Relaxed structures: ScFeGe

In ScFeGe, the spins of the Fe atoms were started parallel, alternating in sign from one plane of Fe to the next, or absent. Indices refer to the conventional cell of the ordered crystal (P-62m). The atoms, the lattice and the sizes of the moments relaxed in each state.

ScFeGe (P-62m), spins ferromagnetic, relaxed in PBE (VASP):
{"group": "P-62m", "cell": {"a": 6.482, "c": 3.968}, "sites": [["Fe", "3f", 0, 0.2266, 0], ["Ge", "1b", 0, 0, 0.5], ["Ge", "2c", "1/3", "2/3", 0], ["Sc", "3g", 0, 0.5775, 0.5]]}

ScFeGe (P-62m), spins alternating (0001) planes, relaxed in PBE (VASP):
{"group": "P-62m", "cell": {"a": 6.422, "c": 4.068}, "sites": [["Fe", "3f", 0, 0.7808, 0], ["Ge", "1b", 0, 0, 0.5], ["Ge", "2c", "1/3", "2/3", 0], ["Sc", "3g", 0, 0.4296, 0.5]]}

ScFeGe (P-62m), no spin, relaxed in PBE (VASP):
{"group": "P-62m", "cell": {"a": 6.729, "c": 3.517}, "sites": [["Fe", "3f", 0, 0.2466, 0], ["Ge", "1b", 0, 0, 0.5], ["Ge", "2c", "1/3", "2/3", 0], ["Sc", "3g", 0, 0.5965, 0.5]]}
